Relaxed structures: Ge3Si7

In Ge3Si7, every Ge atom was replaced by C or Sn. Each began in the structure of Ge3Si7, and the atoms and the lattice relaxed within its symmetry.

Sn3Si7 (Imm2), held on the lattice of Ge3Si7, relaxed in PBEsol (GPAW):
{"group": "Imm2", "cell": {"a": 3.9, "b": 19.476, "c": 5.502}, "sites": [["Si", "2b", 0, 0.5, 0.2706], ["Si", "4d", 0, 0.1008, 0.2217], ["Si", "4d", 0, 0.3102, 0.2676], ["Si", "4d", 0, 0.4046, 0.5037], ["Sn", "2a", 0, 0, 0.4982], ["Sn", "4d", 0, 0.2012, 0.4976]]}
